Relaxed structures: W3Ag2

Films of W3Ag2 with (010) faces were cut to different thicknesses. Each has the bulk's composition, and bare surfaces. Indices refer to the conventional cell of the ordered crystal (Fmmm). On the cubic axes of the simpler crystal in which Ag and W aren't told apart, (010) is of the type {110}. The in-plane lattice was held at the bulk's, and all atoms relaxed.

The (010) surface of W3Ag2 (Fmmm), 4.4 Å film, relaxed in PBEsol (VASP):
10
Lattice="11.5334 0.0001 0 -0.4337 3.1331 0 0 0 15.2216" pbc="T T F"
Ag 4.514 0.625 6.396
Ag 6.586 2.508 6.396
W 0 0 6.572
W 9.139 1.265 6.673
W 1.961 1.868 6.673
W 2.177 0.301 8.549
W 8.922 2.832 8.549
W -0.217 1.567 8.649
Ag 6.803 0.942 8.825
Ag 4.297 2.191 8.825

The (010) surface of W3Ag2 (Fmmm), 6.7 Å film, relaxed in PBEsol (VASP):
15
Lattice="11.5334 0.0001 0 -0.4337 3.1331 0 0 0 17.4431" pbc="T T F"
Ag 4.454 0.617 6.41
Ag 6.646 2.517 6.41
W 0 0 6.527
W 9.25 1.28 6.637
W 1.85 1.853 6.637
W 2.207 0.306 8.722
Ag 6.773 0.938 8.722
W -0.217 1.567 8.722
Ag 4.327 2.196 8.722
W 8.893 2.828 8.722
W 9.25 1.28 10.806
W 1.85 1.853 10.806
W 0 0 10.916
Ag 4.454 0.617 11.033
Ag 6.646 2.517 11.033

The (010) surface of W3Ag2 (Fmmm), 8.9 Å film, relaxed in PBEsol (VASP):
20
Lattice="11.5334 0.0001 0 -0.4337 3.1331 0 0 0 19.6647" pbc="T T F"
Ag 4.469 0.619 6.375
Ag 6.63 2.514 6.375
W 0 0 6.548
W 9.22 1.276 6.672
W 1.88 1.857 6.672
W 2.194 0.304 8.691
Ag 6.792 0.94 8.697
W -0.217 1.567 8.737
Ag 4.308 2.193 8.697
W 8.905 2.829 8.691
W 0 0 10.928
Ag 4.525 0.626 10.967
W 9.122 1.263 10.973
W 1.978 1.87 10.973
Ag 6.575 2.507 10.967
W 2.097 0.29 12.993
W 9.003 2.843 12.993
W -0.217 1.567 13.116
Ag 6.847 0.948 13.29
Ag 4.253 2.185 13.29
